Computed properties of InGa2Sb2P (Cmc21)

This crystal was derived from InGa2P3 (Cmc21; itself made from GaP by substitution) by replacing 66.7% of the P by Sb in an ordered pattern.

Our DFT code relaxed the cell in r2SCAN, with our DFT code's soft PAW datasets, plane waves to 500 eV, Gaussian smearing of 0.02 eV. That geometry also served for the hybrid HSE06 (our DFT code). A copy was also relaxed with PBEsol (our DFT code).

Computing times, on virtual CPUs of a shared AMD EPYC server
Method | k-points | One run
r2SCAN (our DFT code) | 6×4×6 | 2.3 min on 1 CPU
r2SCAN (VASP) | 6×4×6 | not given
PBEsol (our DFT code) | 6×4×6 | 1.8 min on 1 CPU
LAK (VASP) | 6×4×6 | not given
B1WC (VASP) | 3×2×3 | not given
HSE06 (our DFT code) | 3×2×3 | 54 s on 2 CPUs
One run is the wall time to compute the 12-atom cell from scratch, at fixed geometry with those k-points, plus any analysis of its bands, orbitals and charges, which differs between methods.

Spin-orbit coupling is left out of the properties listed below, though the crystal holds Sb. The formation energy's elemental references include orthorhombic P.

The crystal is orthorhombic (Cmc21). Its primitive cell in fractional coordinates:
a, b, c = 4.242, 7.052, 11.246 Å; α, β, γ = 90°, 79.13°, 90°
Sb 0.4506 0.3649 0.0988
Sb 0.5494 0.8649 0.9012
Sb 0.772 0.3603 0.456
Sb 0.228 0.8603 0.544
P 0.8888 0.8928 0.2224
P 0.1112 0.3928 0.7776
Ga 0.4365 0.9901 0.127
Ga 0.5635 0.4901 0.873
Ga 0.786 0.9855 0.4279
Ga 0.214 0.4855 0.5721
In 0.8879 0.5284 0.2241
In 0.1121 0.0284 0.7759

At 0 K, PBEsol finds no imaginary vibration at the zone centre. Its r2SCAN energy of mixing from InGa2P3 and InGa2Sb3 in the Cmc21 structure is +43 meV/atom.

Band gap (eV): r2SCAN gives 0.08, HSE06 gives 0.45, PBEsol gives 0.00
Formation energy (eV/atom): r2SCAN gives −0.249, PBEsol gives −0.127
Volume per atom (Å³): r2SCAN gives 27.54, PBEsol gives 27.18
Bulk modulus (GPa): PBEsol gives 55

The r2SCAN gap is so narrow that the bands may be crossed or inverted.